Relaxed structures: RbLuO2

One point defect at a time was put into RbLuO2: Rb vacancy; Lu vacancy. The perfect cell has 32 atoms. Its lattice was held, and the atoms relaxed.

RbLuO2 (P63/mmc), relaxed in r2SCAN:
{"group": "P6_3/mmc", "cell": {"a": 3.399, "c": 12.961}, "sites": [["Lu", "2a", 0, 0, 0], ["O", "4f", "1/3", "2/3", 0.5871], ["Rb", "2c", "1/3", "2/3", 0.25]]}

RbLuO2 (P63/mmc), relaxed in r2SCAN+D3(BJ):
{"group": "P6_3/mmc", "cell": {"a": 3.386, "c": 12.897}, "sites": [["Lu", "2a", 0, 0, 0], ["O", "4f", "1/3", "2/3", 0.5875], ["Rb", "2c", "1/3", "2/3", 0.25]]}

A neutral Rb vacancy in RbLuO2 (P63/mmc), 32-atom cell, relaxed in r2SCAN:
{"group": "P-6m2", "cell": {"a": 6.797, "c": 12.961}, "sites": [["Lu", "2h", "1/3", "2/3", 0.2536], ["Lu", "6n", 0.3318, 0.1659, 0.2482], ["O", "2g", 0, 0, 0.3368], ["O", "2i", "2/3", "1/3", 0.1645], ["O", "6n", 0.17, 0.34, 0.169], ["O", "6n", 0.5014, 0.0028, 0.339], ["Rb", "1f", "2/3", "1/3", 0.5], ["Rb", "3j", 0.0029, 0.5015, 0], ["Rb", "3k", 0.1657, 0.3313, 0.5]]}

A neutral Rb vacancy in RbLuO2 (P63/mmc), 32-atom cell, relaxed in PBEsol:
{"group": "P-6m2", "cell": {"a": 6.766, "c": 12.839}, "sites": [["Lu", "2h", "1/3", "2/3", 0.2537], ["Lu", "6n", 0.3319, 0.1659, 0.2482], ["O", "2g", 0, 0, 0.3374], ["O", "2i", "2/3", "1/3", 0.1636], ["O", "6n", 0.1701, 0.3401, 0.1684], ["O", "6n", 0.5016, 0.0031, 0.3397], ["Rb", "1f", "2/3", "1/3", 0.5], ["Rb", "3j", 0.0032, 0.5016, 0], ["Rb", "3k", 0.1656, 0.3312, 0.5]]}

A neutral Rb vacancy in RbLuO2 (P63/mmc), 32-atom cell, relaxed in r2SCAN+D3(BJ):
{"group": "P-6m2", "cell": {"a": 6.773, "c": 12.897}, "sites": [["Lu", "2g", 0, 0, 0.2535], ["Lu", "6n", 0.5008, 0.0015, 0.2479], ["O", "2h", "1/3", "2/3", 0.1639], ["O", "2i", "2/3", "1/3", 0.3371], ["O", "6n", 0.1681, 0.3361, 0.3393], ["O", "6n", 0.3268, 0.1634, 0.1682], ["Rb", "1d", "1/3", "2/3", 0.5], ["Rb", "3j", 0.1652, 0.3304, 0], ["Rb", "3k", 0.3353, 0.1677, 0.5]]}

A neutral Lu vacancy in RbLuO2 (P63/mmc), 32-atom cell, spin-polarized, relaxed in r2SCAN:
{"group": "P-3m1", "cell": {"a": 6.797, "c": 12.961}, "sites": [["Lu", "1b", 0, 0, 0.5], ["Lu", "3e", 0, 0.5, 0], ["Lu", "3f", 0, 0.5, 0.5], ["O", "2d", "1/3", "2/3", 0.0891], ["O", "2d", "1/3", "2/3", 0.4124], ["O", "6i", 0.1664, 0.3329, 0.5862], ["O", "6i", 0.1884, 0.3767, 0.9049], ["Rb", "2d", "1/3", "2/3", 0.7378], ["Rb", "6i", 0.1649, 0.3298, 0.2458]]}

A neutral Lu vacancy in RbLuO2 (P63/mmc), 32-atom cell, spin-polarized, relaxed in PBEsol:
{"group": "P-3m1", "cell": {"a": 6.766, "c": 12.839}, "sites": [["Lu", "1b", 0, 0, 0.5], ["Lu", "3e", 0, 0.5, 0], ["Lu", "3f", 0, 0.5, 0.5], ["O", "2d", "1/3", "2/3", 0.0903], ["O", "2d", "1/3", "2/3", 0.4119], ["O", "6i", 0.1664, 0.3328, 0.5867], ["O", "6i", 0.1881, 0.3762, 0.906], ["Rb", "2d", "1/3", "2/3", 0.7414], ["Rb", "6i", 0.1641, 0.3283, 0.2438]]}

A neutral Lu vacancy in RbLuO2 (P63/mmc), 32-atom cell, spin-polarized, relaxed in r2SCAN+D3(BJ):
{"group": "P-3m1", "cell": {"a": 6.773, "c": 12.897}, "sites": [["Lu", "1b", 0, 0, 0.5], ["Lu", "3e", 0, 0.5, 0], ["Lu", "3f", 0, 0.5, 0.5], ["O", "2d", "1/3", "2/3", 0.0895], ["O", "2d", "1/3", "2/3", 0.4119], ["O", "6i", 0.1664, 0.3328, 0.5867], ["O", "6i", 0.1878, 0.3756, 0.9048], ["Rb", "2d", "1/3", "2/3", 0.7382], ["Rb", "6i", 0.1648, 0.3296, 0.2459]]}
